Crystal record: Mg2GeZnO4 (P4mm)

This crystal was built from Mg2CdZnO4 (P4mm; itself made from Mg3ZnO4 by substitution) by replacing Cd by Ge.

How was it computed?
Structure relaxed by PBE in the program VASP. Relaxed separately: the machine-learned potential SevenNet-l3i5.

Computing times, on virtual CPUs of a shared server
Method | k-points | One run
PBE (VASP) | 13×13×5 | 2.9 min on 1 CPU
SevenNet-l3i5 | n/a | under 1 s on 1 CPU
One run is the wall time to compute the 8-atom cell from scratch, at fixed geometry with those k-points, plus any analysis of its bands, orbitals and charges, which differs between methods.

A machine-learned potential finds that this structure, once disturbed, distorts and gains at least 35 meV per atom.

Where are the atoms?
The crystal is tetragonal (P4mm). Its primitive cell in extended XYZ format, in Å:
8
Lattice="3.0144 0 0 0 -3.0144 0 0 0 -10.5309" pbc="T T T"
O 0 0 -6.988
O 1.507 -1.507 -0.712
O 0 0 -2.885
O 1.507 -1.507 -5.023
Mg 1.507 -1.507 -2.846
Mg 0 0 -4.985
Zn 0 0 -0.704
Ge 1.507 -1.507 -7.45

Mg has 6 O at 2.00 to 2.18 Å; Zn has 5 O at 2.13 to 2.18 Å; Ge has 5 O at 2.18 to 2.43 Å.

What does the calculation predict?
Band gap (eV): PBE gives 0.73
Formation energy (eV/atom): PBE gives −1.831, SevenNet-l3i5 gives −1.824
Volume per atom (Å³): PBE gives 11.96, SevenNet-l3i5 gives 12.27
Bulk modulus (GPa): SevenNet-l3i5 gives 40
Harmonic-mean electron mass (m_e): PBE gives 0.420
Harmonic-mean hole mass (m_e): PBE gives 1.54

In PBE the gap is indirect; the valence edge is mainly O p and Ge s; the conduction edge is mainly Zn s, O p and O s.

What is known of its stability?
At 0 K, SevenNet-l3i5 finds it unstable, with imaginary vibration in a supercell of 32 atoms (down to 105i cm⁻¹).